Relaxed structures: Sn2GeSeTe2

The amount of In in Sn2GeSeTe2 was varied, by putting it in place of one Sn atom (next to 6 Te) in cells of 24 and 12 atoms. In each cell the atoms and the lattice relaxed.

Sn2GeSeTe2 (P3m1), relaxed in revTPSS (VASP):
{"group": "P3m1", "cell": {"a": 4.272, "c": 10.645}, "sites": [["Ge", "1a", 0, 0, 0.4939], ["Se", "1b", "1/3", "2/3", 0.3388], ["Sn", "1b", "1/3", "2/3", 0.8338], ["Sn", "1c", "2/3", "1/3", 0.1973], ["Te", "1a", 0, 0, 0.001], ["Te", "1c", "2/3", "1/3", 0.6352]]}

Sn2GeSeTe2 (P3m1), relaxed in PBE (CP2K):
{"group": "P3m1", "cell": {"a": 4.349, "c": 11.169}, "sites": [["Ge", "1a", 0, 0, 0.5023], ["Se", "1b", "1/3", "2/3", 0.3294], ["Sn", "1b", "1/3", "2/3", 0.8412], ["Sn", "1c", "2/3", "1/3", 0.2009], ["Te", "1a", 0, 0, 0.9934], ["Te", "1c", "2/3", "1/3", 0.6327]]}

In substituting for Sn (next to 6 Te) in Sn2GeSeTe2 (P3m1), 12.5% In, relaxed in PBEsol (VASP):
{"group": "P3m1", "cell": {"a": 8.501, "c": 10.589}, "sites": [["Ge", "1b", "1/3", "2/3", 0.489], ["Ge", "3d", 0.3338, 0.1669, 0.4941], ["In", "1a", 0, 0, 0.8259], ["Se", "1a", 0, 0, 0.3396], ["Se", "3d", 0.0001, 0.5001, 0.3393], ["Sn", "1c", "2/3", "1/3", 0.1898], ["Sn", "3d", 0.1667, 0.3335, 0.1972], ["Sn", "3d", 0.5002, 0.0004, 0.8355], ["Te", "1b", "1/3", "2/3", 0.0033], ["Te", "1c", "2/3", "1/3", 0.6384], ["Te", "3d", 0.1673, 0.3345, 0.6368], ["Te", "3d", 0.3329, 0.1664, 0.0017]]}

In substituting for Sn (next to 6 Te) in Sn2GeSeTe2 (P3m1), 12.5% In, relaxed in PBE (CP2K):
{"group": "P3m1", "cell": {"a": 8.639, "c": 11.223}, "sites": [["Ge", "1b", "1/3", "2/3", 0.4983], ["Ge", "3d", 0.3333, 0.1667, 0.5022], ["In", "1a", 0, 0, 0.8288], ["Se", "1a", 0, 0, 0.3313], ["Se", "3d", 0.0001, 0.5, 0.3301], ["Sn", "1c", "2/3", "1/3", 0.1893], ["Sn", "3d", 0.1675, 0.335, 0.203], ["Sn", "3d", 0.5014, 0.0028, 0.8453], ["Te", "1b", "1/3", "2/3", 0.9956], ["Te", "1c", "2/3", "1/3", 0.6341], ["Te", "3d", 0.1666, 0.3333, 0.6325], ["Te", "3d", 0.3312, 0.1656, 0.9945]]}

In substituting for Sn (next to 6 Te) in Sn2GeSeTe2 (P3m1), 25% In, relaxed in PBEsol (VASP):
12
Lattice="4.2303 0 0 -2.1152 3.6636 0 0 0 21.2025" pbc="T T T"
Te 0 0 0.036
Sn 2.115 1.221 2.071
Se 0 2.442 3.607
Ge 0 0 5.261
Te 2.115 1.221 6.81
In 0 2.442 8.823
Te 0 0 10.629
Sn 2.115 1.221 12.6
Se 0 2.442 14.23
Ge 0 0 15.771
Te 2.115 1.221 17.373
Sn 0 2.442 19.403

In substituting for Sn (next to 6 Te) in Sn2GeSeTe2 (P3m1), 25% In, relaxed in revTPSS (VASP):
12
Lattice="4.2372 0 0 -2.1186 3.6695 0 0 0 21.2432" pbc="T T T"
Te 0 0 0.045
Sn 2.119 1.223 2.081
Se 0 2.446 3.629
Ge 0 0 5.269
Te 2.119 1.223 6.825
In 0 2.446 8.827
Te 0 0 10.636
Sn 2.119 1.223 12.624
Se 0 2.446 14.262
Ge 0 0 15.801
Te 2.119 1.223 17.401
Sn 0 2.446 19.437

In substituting for Sn (next to 6 Te) in Sn2GeSeTe2 (P3m1), 25% In, relaxed in PBE (CP2K):
12
Lattice="4.321 0 0 -2.1605 3.7421 0 0 0 22.0798" pbc="T T T"
Sn 2.161 1.247 2.197
Se 0 2.495 3.666
Ge 0 0 5.576
Te 2.161 1.247 7.077
In 0 2.495 9.284
Te 0 0 10.986
Sn 2.161 1.247 13.173
Se 0 2.495 14.718
Ge 0 0 16.513
Te 2.161 1.247 18.036
Sn 0 2.495 20.274
Te 0 0 22.019
